Monoclinic Ca2Pb4Se3S3 from first principles

Ca2Pb4Se3S3 was derived from CaSn2Se3 (P-3m1) by making a 1 + 1 superlattice of Se and S (11-20) planes ({110} on the underlying cubic axes), then replacing Sn by Pb.

Method
Our DFT code relaxed the cell in PBEsol, with our DFT code's soft PAW datasets, plane waves to 420 eV, Gaussian smearing of 0.02 eV. A copy was also relaxed with the hybrid HSE06 (our DFT code) and the machine-learned potential SevenNet-l3i5.

Computing times, on virtual CPUs of a shared AMD EPYC server
Method | k-points | One run
PBEsol (our DFT code) | 7×4×3 | 72 s on 1 CPU
HLE17 (VASP) | 7×4×3 | not given
r2SCAN (our DFT code) | 7×4×3 | 78 s on 1 CPU
HSE06 (our DFT code) | 4×3×2 | 90 s on 2 CPUs
HISS (our DFT code) | 4×3×2 | 1.7 min on 2 CPUs
SevenNet-l3i5 | n/a | under 1 s on 1 CPU
One run is the wall time to compute the 12-atom cell from scratch, at fixed geometry with those k-points, plus any analysis of its bands, orbitals and charges, which differs between methods. Semilocal runs correct the energies, forces and stresses of HSE06 (our DFT code) and HISS (our DFT code) for a coarse k-mesh, and a single run's time leaves them out.

Spin-orbit coupling is left out of the properties listed below, though the crystal holds Pb. The formation energy's elemental references include the S8 molecule. The HSE06 k-mesh is coarse, which can put its gap about 0.05 eV off.

Properties
Property | Method and value
Band gap (eV) | PBEsol gives 0.84, HSE06 gives 1.53
Formation energy (eV/atom) | PBEsol gives −1.046, HSE06 gives −1.117, SevenNet-l3i5 gives −1.036
Volume per atom (Å³) | PBEsol gives 26.21, HSE06 gives 27.08, SevenNet-l3i5 gives 27.52
Bulk modulus (GPa) | PBEsol gives 56, SevenNet-l3i5 gives 50
Harmonic-mean electron mass (m_e) | PBEsol gives 0.195, HSE06 gives 0.226

In PBEsol the gap is direct; the valence edge is mainly Se p, S p and Pb s; the conduction edge is mainly Pb p.

Stability
At 0 K, PBEsol finds no imaginary vibration at the zone centre, though r2SCAN in our DFT code finds a vibration that is very soft or unstable.

Structure
The crystal is monoclinic (P2/m). Its primitive cell in POSCAR format:
Ca2Pb4Se3S3
1.0
0 0 -4.1888
0.0003 -7.255 0
-10.3481 0.0004 0
Ca S Se Pb
2 3 3 4
Direct
0 0 0
0.5 0.5 0
0 0 0.5
0 0.333 0.8461
0 0.667 0.1539
0.5 0.5 0.5
0.5 0.8336 0.8446
0.5 0.1664 0.1554
0 0.3332 0.3293
0.5 0.8334 0.3293
0 0.6668 0.6707
0.5 0.1666 0.6707